Relaxed structures: GeSc2Se2Te2

In GeSc2Se2Te2, a fraction x of the Sc atoms was replaced by Sb. Every composition used one cell of 14 atoms with 4 of these sites, and the atoms and the lattice relaxed.

GeSc2Se2Te2 (F222), relaxed in PBE (VASP):
{"group": "F222", "cell": {"a": 8.042, "b": 8.043, "c": 11.627}, "sites": [["Ge", "4a", 0, 0, 0], ["Sc", "4b", 0, 0, 0.5], ["Sc", "4c", 0.25, 0.25, 0.25], ["Se", "8h", 0.25, 0.25, 0.0131], ["Te", "8g", 0, 0, 0.2546]]}

GeScSbSe2Te2 (F222), relaxed in PBE (VASP):
{"group": "F222", "cell": {"a": 8.191, "b": 8.198, "c": 11.899}, "sites": [["Ge", "4a", 0, 0, 0], ["Sb", "4b", 0, 0, 0.5], ["Sc", "4d", 0.25, 0.25, 0.75], ["Se", "8h", 0.25, 0.25, 0.5185], ["Te", "8g", 0, 0, 0.2462]]}

GeSb2Se2Te2 (F222), relaxed in PBE (VASP):
{"group": "F222", "cell": {"a": 8.351, "b": 8.362, "c": 12.046}, "sites": [["Ge", "4a", 0, 0, 0], ["Sb", "4b", 0, 0, 0.5], ["Sb", "4d", 0.25, 0.25, 0.75], ["Se", "8h", 0.25, 0.25, 0.5102], ["Te", "8g", 0, 0, 0.2465]]}
